Relaxed structures: MoS2

In strained MoS2, one S atom in 16 was replaced by P, Cl or As. All runs used one cell of 24 atoms, in which the atoms and the lattice normal to the strained plane relaxed.

MoS2 (P63/mmc), under +1.5% of biaxial strain in the (0001) plane, relaxed in PBE+D3(BJ) (VASP):
{"group": "P6_3/mmc", "cell": {"a": 3.195, "c": 12.011}, "sites": [["Mo", "2c", "1/3", "2/3", 0.25], ["S", "4f", "1/3", "2/3", 0.621]]}

P substituting for S in MoS2 (P63/mmc), under +1.5% of biaxial strain in the (0001) plane, 1 in 16, relaxed in PBE+D3(BJ) (VASP):
{"group": "P3m1", "cell": {"a": 6.39, "c": 11.802}, "sites": [["Mo", "1a", 0, 0, 0.251], ["Mo", "1b", "1/3", "2/3", 0.7473], ["Mo", "3d", 0.3337, 0.1668, 0.7482], ["Mo", "3d", 0.5001, 0.0002, 0.2524], ["P", "1a", 0, 0, 0.6163], ["S", "1a", 0, 0, 0.8786], ["S", "1b", "1/3", "2/3", 0.1212], ["S", "1b", "1/3", "2/3", 0.3829], ["S", "3d", 0.0031, 0.5016, 0.8789], ["S", "3d", 0.3308, 0.1654, 0.3831], ["S", "3d", 0.3342, 0.1671, 0.1206], ["S", "3d", 0.5004, 0.0008, 0.6178]]}

Cl substituting for S in MoS2 (P63/mmc), under +1.5% of biaxial strain in the (0001) plane, 1 in 16, relaxed in PBE+D3(BJ) (VASP):
{"group": "P3m1", "cell": {"a": 6.39, "c": 12.018}, "sites": [["Cl", "1a", 0, 0, 0.6113], ["Mo", "1a", 0, 0, 0.25], ["Mo", "1b", "1/3", "2/3", 0.7515], ["Mo", "3d", 0.0002, 0.5001, 0.2498], ["Mo", "3d", 0.3394, 0.1697, 0.7512], ["S", "1a", 0, 0, 0.8772], ["S", "1b", "1/3", "2/3", 0.1207], ["S", "1b", "1/3", "2/3", 0.379], ["S", "3d", 0.0009, 0.5004, 0.6221], ["S", "3d", 0.3331, 0.1665, 0.1209], ["S", "3d", 0.3337, 0.1669, 0.3789], ["S", "3d", 0.5013, 0.0027, 0.8805]]}

As substituting for S in MoS2 (P63/mmc), under +1.5% of biaxial strain in the (0001) plane, 1 in 16, relaxed in PBE+D3(BJ) (VASP):
{"group": "P3m1", "cell": {"a": 6.39, "c": 11.852}, "sites": [["As", "1a", 0, 0, 0.6057], ["Mo", "1a", 0, 0, 0.2505], ["Mo", "1b", "1/3", "2/3", 0.7491], ["Mo", "3d", 0.3362, 0.1681, 0.7503], ["Mo", "3d", 0.5, 0.0001, 0.2516], ["S", "1a", 0, 0, 0.8778], ["S", "1b", "1/3", "2/3", 0.1209], ["S", "1b", "1/3", "2/3", 0.3819], ["S", "3d", 0.0031, 0.5016, 0.8805], ["S", "3d", 0.3315, 0.1657, 0.3817], ["S", "3d", 0.3341, 0.167, 0.1204], ["S", "3d", 0.5003, 0.0007, 0.6203]]}
